Relaxed structures: Fe

Shear strain was applied to pure Fe between [001] and [110]. The strain is the decrease of the right angle between them, in hundredths of a radian. Only the atoms relaxed in the strained cells.

Fe (Fm-3m), spin-polarized, relaxed in PBEsol (Quantum ESPRESSO):
{"group": "Fm-3m", "cell": {"a": 3.41}, "sites": [["Fe", "4a", 0, 0, 0]]}

Fe (Fm-3m), spin-polarized, relaxed in rVV10 (VASP):
{"group": "Fm-3m", "cell": {"a": 3.499}, "sites": [["Fe", "4a", 0, 0, 0]]}

Fe (Fm-3m), +1.2% shear strain between [001] and [110], spin-polarized, relaxed in PBEsol (Quantum ESPRESSO):
{"group": "C2/m", "cell": {"a": 4.144, "b": 2.406, "c": 2.406, "beta": 124.81}, "sites": [["Fe", "2a", 0, 0, 0]]}

Fe (Fm-3m), +1.2% shear strain between [001] and [110], spin-polarized, relaxed in rVV10 (VASP):
{"group": "C2/m", "cell": {"a": 4.222, "b": 2.451, "c": 2.452, "beta": 124.81}, "sites": [["Fe", "2a", 0, 0, 0]]}

Fe (Fm-3m), +1.2% shear strain between [001] and [110], spin-polarized, relaxed in r2SCAN (VASP) (doubtful):
{"group": "C2/m", "cell": {"a": 4.156, "b": 2.413, "c": 2.413, "beta": 124.81}, "sites": [["Fe", "2a", 0, 0, 0]]}

Fe (Fm-3m), +1.2% shear strain between [001] and [110], spin-polarized, relaxed in r2SCAN-L (VASP):
{"group": "C2/m", "cell": {"a": 4.175, "b": 2.424, "c": 2.424, "beta": 124.81}, "sites": [["Fe", "2a", 0, 0, 0]]}

Fe (Fm-3m), +1.2% shear strain between [001] and [110], spin-polarized, relaxed in LDA (SIESTA):
{"group": "C2/m", "cell": {"a": 4.109, "b": 2.386, "c": 2.386, "beta": 124.81}, "sites": [["Fe", "2a", 0, 0, 0]]}

Fe (Fm-3m), +2.4% shear strain between [001] and [110], spin-polarized, relaxed in PBEsol (Quantum ESPRESSO):
{"group": "C2/m", "cell": {"a": 4.121, "b": 2.406, "c": 2.407, "beta": 124.35}, "sites": [["Fe", "2a", 0, 0, 0]]}

Fe (Fm-3m), +2.4% shear strain between [001] and [110], spin-polarized, relaxed in rVV10 (VASP):
{"group": "C2/m", "cell": {"a": 4.198, "b": 2.451, "c": 2.452, "beta": 124.35}, "sites": [["Fe", "2a", 0, 0, 0]]}

Fe (Fm-3m), +2.4% shear strain between [001] and [110], spin-polarized, relaxed in r2SCAN (VASP) (doubtful):
{"group": "C2/m", "cell": {"a": 4.132, "b": 2.413, "c": 2.413, "beta": 124.35}, "sites": [["Fe", "2a", 0, 0, 0]]}

Fe (Fm-3m), +2.4% shear strain between [001] and [110], spin-polarized, relaxed in r2SCAN-L (VASP):
{"group": "C2/m", "cell": {"a": 4.151, "b": 2.424, "c": 2.424, "beta": 124.35}, "sites": [["Fe", "2a", 0, 0, 0]]}

Fe (Fm-3m), +2.4% shear strain between [001] and [110], spin-polarized, relaxed in LDA (SIESTA):
{"group": "C2/m", "cell": {"a": 4.085, "b": 2.386, "c": 2.386, "beta": 124.35}, "sites": [["Fe", "2a", 0, 0, 0]]}

Fe (Fm-3m), +3.6% shear strain between [001] and [110], spin-polarized, relaxed in PBEsol (Quantum ESPRESSO):
{"group": "C2/m", "cell": {"a": 4.097, "b": 2.406, "c": 2.407, "beta": 123.88}, "sites": [["Fe", "2a", 0, 0, 0]]}

Fe (Fm-3m), +3.6% shear strain between [001] and [110], spin-polarized, relaxed in rVV10 (VASP):
{"group": "C2/m", "cell": {"a": 4.174, "b": 2.451, "c": 2.452, "beta": 123.88}, "sites": [["Fe", "2a", 0, 0, 0]]}

Fe (Fm-3m), +3.6% shear strain between [001] and [110], spin-polarized, relaxed in r2SCAN (VASP) (doubtful):
{"group": "C2/m", "cell": {"a": 4.108, "b": 2.413, "c": 2.413, "beta": 123.88}, "sites": [["Fe", "2a", 0, 0, 0]]}

Fe (Fm-3m), +3.6% shear strain between [001] and [110], spin-polarized, relaxed in r2SCAN-L (VASP):
{"group": "C2/m", "cell": {"a": 4.127, "b": 2.424, "c": 2.424, "beta": 123.88}, "sites": [["Fe", "2a", 0, 0, 0]]}

Fe (Fm-3m), +3.6% shear strain between [001] and [110], spin-polarized, relaxed in LDA (SIESTA):
{"group": "C2/m", "cell": {"a": 4.062, "b": 2.386, "c": 2.386, "beta": 123.88}, "sites": [["Fe", "2a", 0, 0, 0]]}
